Relaxed structures: BiMnO3

Films of BiMnO3 with (001) faces were cut to different thicknesses. Each has the bulk's composition, and bare surfaces. The in-plane lattice was held at the bulk's, and all atoms relaxed.

The (001) surface of BiMnO3 (Pnma), 5.4 Å film, spin-polarized, relaxed in r2SCAN:
20
Lattice="5.6289 0 0 0 7.7772 0 0 0 17.8946" pbc="T T F"
O 1.555 0.338 6.912
O 1.555 3.551 6.912
Bi 2.659 5.833 6.914
Bi 2.944 1.944 7.33
O 0.548 5.833 7.482
Mn 0.089 3.968 7.913
Mn 0.089 7.698 7.913
O 3.832 4.312 8.099
O 3.832 7.354 8.099
O 5.411 1.944 8.444
O 2.597 1.944 9.45
O 1.017 4.312 9.795
O 1.017 7.354 9.795
Mn 2.904 3.968 9.981
Mn 2.904 7.698 9.981
O 3.363 5.833 10.412
Bi 0.13 1.944 10.565
O 4.37 0.338 10.982
O 4.37 3.551 10.982
Bi 5.474 5.833 10.981

The (001) surface of BiMnO3 (Pnma), 5.4 Å film, spin-polarized, relaxed in PBEsol:
20
Lattice="5.5934 0 0 0 7.7268 0 0 0 17.8946" pbc="T T F"
O 1.549 0.309 6.898
O 1.549 3.555 6.898
Bi 2.617 5.795 6.93
Bi 2.954 1.932 7.35
O 0.502 5.795 7.499
Mn 0.094 3.937 7.921
Mn 0.094 7.653 7.921
O 3.813 4.251 8.124
O 3.813 7.34 8.124
O 5.39 1.932 8.41
O 2.593 1.932 9.485
O 1.016 4.251 9.77
O 1.016 7.34 9.77
Mn 2.891 3.937 9.974
Mn 2.891 7.653 9.974
O 3.299 5.795 10.395
Bi 0.157 1.932 10.544
O 4.346 0.309 10.997
O 4.346 3.555 10.997
Bi 5.413 5.795 10.964

The (001) surface of BiMnO3 (Pnma), 8.1 Å film, spin-polarized, relaxed in r2SCAN:
30
Lattice="5.6289 0 0 0 7.7772 0 0 0 20.5978" pbc="T T F"
O 1.607 0.262 6.7
O 1.607 3.627 6.7
O 0.173 5.833 7.228
Bi 2.795 1.944 7.327
Bi 2.339 5.833 7.539
Mn 0.029 0.026 7.657
Mn 0.029 3.863 7.657
O 5.425 1.944 7.93
O 4.178 4.311 8.823
O 4.178 7.354 8.823
O 1.405 4.471 9.194
O 1.405 7.195 9.194
O 2.526 1.944 9.471
Bi 5.381 5.833 10.138
Mn 2.814 0 10.299
Mn 2.814 3.889 10.299
Bi 0.248 1.944 10.46
O 3.103 5.833 11.127
O 4.223 0.583 11.404
O 4.223 3.306 11.404
O 1.451 0.423 11.775
O 1.451 3.466 11.775
O 0.203 5.833 12.668
Mn 5.6 3.914 12.94
Mn 5.6 7.752 12.94
Bi 3.29 1.944 13.059
Bi 2.834 5.833 13.271
O 5.456 1.944 13.37
O 4.022 4.15 13.898
O 4.022 7.516 13.898

The (001) surface of BiMnO3 (Pnma), 8.1 Å film, spin-polarized, relaxed in PBEsol:
30
Lattice="5.5934 0 0 0 7.7268 0 0 0 20.5978" pbc="T T F"
O 1.514 0.238 6.74
O 1.514 3.625 6.74
O 0.061 5.795 7.33
Bi 2.715 1.932 7.35
Bi 2.277 5.795 7.587
Mn 5.522 0.01 7.703
Mn 5.522 3.853 7.703
O 5.365 1.932 8.028
O 3.955 4.289 8.786
O 3.955 7.301 8.786
O 1.283 4.368 9.285
O 1.283 7.222 9.285
O 2.565 1.932 9.536
Bi 5.305 5.795 10.202
Mn 2.797 0 10.299
Mn 2.797 3.863 10.299
Bi 0.289 1.932 10.396
O 3.028 5.795 11.062
O 4.31 0.505 11.313
O 4.31 3.359 11.313
O 1.638 0.426 11.812
O 1.638 3.438 11.812
O 0.228 5.795 12.57
Mn 0.071 3.874 12.895
Mn 0.071 7.717 12.895
Bi 3.316 1.932 13.011
Bi 2.878 5.795 13.248
O 5.533 1.932 13.268
O 4.08 4.102 13.857
O 4.08 7.489 13.857

The (001) surface of BiMnO3 (Pnma), 10.8 Å film, spin-polarized, relaxed in r2SCAN:
40
Lattice="5.6289 0 0 0 7.7772 0 0 0 23.301" pbc="T T F"
O 1.612 0.276 6.744
O 1.612 3.613 6.744
O 0.188 5.833 7.231
Bi 2.836 1.944 7.368
Bi 2.408 5.833 7.538
Mn 0.015 3.909 7.645
Mn 0.015 7.757 7.645
O 5.475 1.944 8.068
O 4.01 4.246 8.554
O 4.01 7.42 8.554
O 1.295 4.361 9.304
O 1.295 7.305 9.304
O 2.636 1.944 9.574
Mn 2.864 0 10.246
Mn 2.864 3.889 10.246
Bi 5.384 5.833 10.236
Bi 0.196 1.944 10.31
O 3.035 5.833 10.861
O 4.455 0.403 11.261
O 4.455 3.485 11.261
O 1.64 0.403 12.04
O 1.64 3.485 12.04
O 0.221 5.833 12.44
Bi 3.011 1.944 12.991
Mn 0.049 0 13.055
Mn 0.049 3.889 13.055
Bi 2.569 5.833 13.065
O 5.451 1.944 13.727
O 4.11 4.361 13.997
O 4.11 7.305 13.997
O 1.195 4.246 14.747
O 1.195 7.42 14.747
O 2.66 1.944 15.233
Mn 2.829 3.909 15.656
Mn 2.829 7.757 15.656
Bi 5.222 5.833 15.763
Bi 0.022 1.944 15.933
O 3.002 5.833 16.07
O 4.427 0.276 16.557
O 4.427 3.613 16.557

The (001) surface of BiMnO3 (Pnma), 10.8 Å film, spin-polarized, relaxed in PBEsol:
40
Lattice="5.5934 0 0 0 7.7268 0 0 0 23.301" pbc="T T F"
O 1.613 0.231 6.742
O 1.613 3.632 6.742
O 0.136 5.795 7.299
Bi 2.797 1.932 7.413
Bi 2.356 5.795 7.618
Mn 0.011 3.868 7.666
Mn 0.011 7.722 7.666
O 5.471 1.932 8.012
O 4.009 4.197 8.69
O 4.009 7.393 8.69
O 1.274 4.298 9.3
O 1.274 7.292 9.3
O 2.632 1.932 9.65
Bi 5.326 5.795 10.209
Mn 2.851 0.004 10.292
Bi 0.255 1.932 10.324
Mn 2.851 3.86 10.292
O 2.995 5.795 10.822
O 4.427 0.412 11.385
O 4.427 3.451 11.385
O 1.63 0.412 11.916
O 1.63 3.451 11.916
O 0.199 5.795 12.479
Mn 0.055 0.004 13.009
Bi 3.052 1.932 12.977
Mn 0.055 3.86 13.009
Bi 2.529 5.795 13.092
O 5.429 1.932 13.651
O 4.071 4.298 14.001
O 4.071 7.292 14.001
O 1.212 4.197 14.611
O 1.212 7.393 14.611
O 2.674 1.932 15.289
Mn 2.807 3.868 15.635
Mn 2.807 7.722 15.635
Bi 5.152 5.795 15.683
Bi 0.001 1.932 15.888
O 2.933 5.795 16.002
O 4.41 0.231 16.559
O 4.41 3.632 16.559
